Cubic La3CePt16In4 from first principles

This crystal was modelled from CePt4In (F-43m) by replacing 75% of the Ce by La in an ordered pattern.

How was it computed?
Structure relaxed by r2SCAN in our DFT code. Also run on that structure: the hybrid HSE06 (our DFT code). Relaxed separately: PBEsol (VASP) and the machine-learned potential MACE-MPA-0.

Computing times, on virtual CPUs of a shared AMD EPYC server
Method | k-points | One run
r2SCAN (our DFT code) | 4×4×4 | 2.6 min on 4 CPUs
r2SCAN (VASP) | 4×4×4 | not given
PBEsol (VASP) | 4×4×4 | not given
r2SCAN+rVV10 (our DFT code) | 4×4×4 | 2 min on 2 CPUs
HSE06 (our DFT code) | 4×4×4 | 4.6 min on 16 CPUs
MACE-MPA-0 | n/a | under 1 s on 1 CPU
One run is the wall time to compute the 24-atom cell from scratch, at fixed geometry with those k-points, plus any analysis of its bands, orbitals and charges, which differs between methods.

HSE06 tends to make a metal's bands too wide and its moments too large, so a GGA is often nearer to measurement. The density of states is a broadened average over interpolated bands, and can be 20% or more from the value at the Fermi level itself.

Where are the atoms?
{"space_group": "P-43m (No. 215)", "abc_angstrom": [7.68, 7.68, 7.68], "angles": [90, 90, 90], "sites": [["In", "4e", 0.2525, 0.2525, 0.2525], ["La", "3d", 0, 0, 0.5], ["Ce", "1b", 0.5, 0.5, 0.5], ["Pt", "12i", 0.1273, 0.3773, 0.6227], ["Pt", "4e", 0.1245, 0.1245, 0.8755]]}

What does the calculation predict?
Property | r2SCAN | HSE06 | PBEsol | MACE-MPA-0
Formation energy (eV/atom) | −0.891 | n/a | −0.815 | −0.836
Volume per atom (Å³) | 18.87 | n/a | 18.42 | 19.24
Bulk modulus (GPa) | n/a | n/a | n/a | 148
Density of states within 0.4 eV of E_F (states/eV per atom) | 0.72 | 0.47 | 0.72 | n/a

It has no band gap in r2SCAN, and the states at the Fermi level are mainly Pt d and Ce f. It has none in HSE06 either.

What is known of its stability?
At 0 K, MACE-MPA-0 finds no imaginary vibration at the zone centre.